Crystal record: Sb5BP6 (C2/m)

Sb5BP6 was built from In5GaP6 (C2/m; itself made from InP by substitution) by replacing Ga by B, then replacing In by Sb.

VASP relaxed the cell in PBEsol, with PBE PAW potentials (B, P, Sb), a 520 eV cutoff, Gaussian smearing of 0.1 eV. A copy was also relaxed with TM (VASP) and r2SCAN (GPAW).

Computing times, on virtual CPUs of a shared AMD EPYC server
Method | k-points | One run
PBEsol (VASP) | 8×5×8 | not given
TM (VASP) | 8×5×8 | not given
r2SCAN (GPAW) | 8×5×8 | 77 min on 8 CPUs
One run is the wall time to compute the 12-atom cell from scratch, at fixed geometry with those k-points, plus any analysis of its bands, orbitals and charges, which differs between methods.

The cell's proportions changed by 27% as it relaxed. The formation energy's elemental references include orthorhombic P. TM is Tao and Mo's meta-GGA, which comes from an expansion of the density matrix. The density of states is a broadened average over interpolated bands, and can be 20% or more from the value at the Fermi level itself.

data_Sb5BP6
_symmetry_space_group_name_H-M 'C2/m'
_symmetry_Int_Tables_number 12
_cell_length_a 22.031
_cell_length_b 3.876
_cell_length_c 6.128
_cell_angle_alpha 90
_cell_angle_beta 105.91
_cell_angle_gamma 90
loop_
_atom_site_label
_atom_site_fract_x
_atom_site_fract_y
_atom_site_fract_z
P1 0.0956 0 0.3935
P2 0.2705 0 0.2643
P3 0.448 0 0.2129
B1 0 0.5 0.5
Sb1 0 0 0
Sb2 0.6659 0 0.3081
Sb3 0.1611 0 0.8371

Method | Formation energy (eV/atom) | Volume per atom (Å³) | Density of states within 0.4 eV of E_F (states/eV per atom)
PBEsol | 0.227 | 20.97 | 0.26
TM | 0.225 | 20.97 | 0.22
r2SCAN | 0.247 | 23.17 | 0.15

It has no band gap in PBEsol, and the states at the Fermi level are mainly P p and Sb p. GAM in the program VASP has no result, as its relaxation didn't settle in 14 steps. r2SCAN in the program VASP has no result, as its relaxation didn't settle in 14 steps.

In PBEsol it is unstable against its elements.